Relaxed structures: TiSiN2O

A uniaxial stress strained TiSiN2O along [001]. Positive strain is tensile. Indices refer to the conventional cell of the ordered crystal (Cc). The atoms and the rest of the lattice relaxed, so that the only stress is the imposed one.

TiSiN2O (Cc), -1% uniaxial strain along [001], relaxed in PBEsol:
{"group": "Cc", "cell": {"a": 9.558, "b": 5.829, "c": 5.035, "beta": 90.11}, "sites": [["N", "4a", 0.2255, 0.1318, 0.8649], ["N", "4a", 0.283, 0.3949, 0.4046], ["O", "4a", 0.4905, 0.2974, 0.776], ["Si", "4a", 0.3244, 0.3553, 0.7348], ["Ti", "4a", 0.1765, 0.1611, 0.227]]}

TiSiN2O (Cc), -0.5% uniaxial strain along [001], relaxed in PBEsol:
{"group": "Cc", "cell": {"a": 9.55, "b": 5.818, "c": 5.061, "beta": 90.11}, "sites": [["N", "4a", 0.2262, 0.1308, 0.8657], ["N", "4a", 0.2822, 0.3955, 0.4063], ["O", "4a", 0.4906, 0.2984, 0.7742], ["Si", "4a", 0.3241, 0.3554, 0.7349], ["Ti", "4a", 0.1768, 0.1613, 0.2262]]}

TiSiN2O (Cc), +0.5% uniaxial strain along [001], relaxed in PBEsol:
{"group": "Cc", "cell": {"a": 9.534, "b": 5.794, "c": 5.111, "beta": 90.09}, "sites": [["N", "4a", 0.2275, 0.1289, 0.8671], ["N", "4a", 0.2807, 0.397, 0.4098], ["O", "4a", 0.4908, 0.3001, 0.7705], ["Si", "4a", 0.3235, 0.3556, 0.7352], ["Ti", "4a", 0.1775, 0.1619, 0.2247]]}

TiSiN2O (Cc), +1% uniaxial strain along [001], relaxed in PBEsol:
{"group": "Cc", "cell": {"a": 9.525, "b": 5.785, "c": 5.137, "beta": 90.08}, "sites": [["N", "4a", 0.2281, 0.128, 0.8678], ["N", "4a", 0.2799, 0.3977, 0.4115], ["O", "4a", 0.4909, 0.3012, 0.7686], ["Si", "4a", 0.3232, 0.3557, 0.7353], ["Ti", "4a", 0.1779, 0.162, 0.2241]]}

TiSiN2O (Cc), +1% uniaxial strain along [001], other dimensions held, relaxed in PBEsol:
{"group": "Cc", "cell": {"a": 9.543, "b": 5.806, "c": 5.137, "beta": 90.1}, "sites": [["N", "4a", 0.229, 0.1284, 0.8685], ["N", "4a", 0.2792, 0.3974, 0.4112], ["O", "4a", 0.4909, 0.3045, 0.7676], ["Si", "4a", 0.323, 0.3565, 0.7354], ["Ti", "4a", 0.1779, 0.161, 0.2246]]}
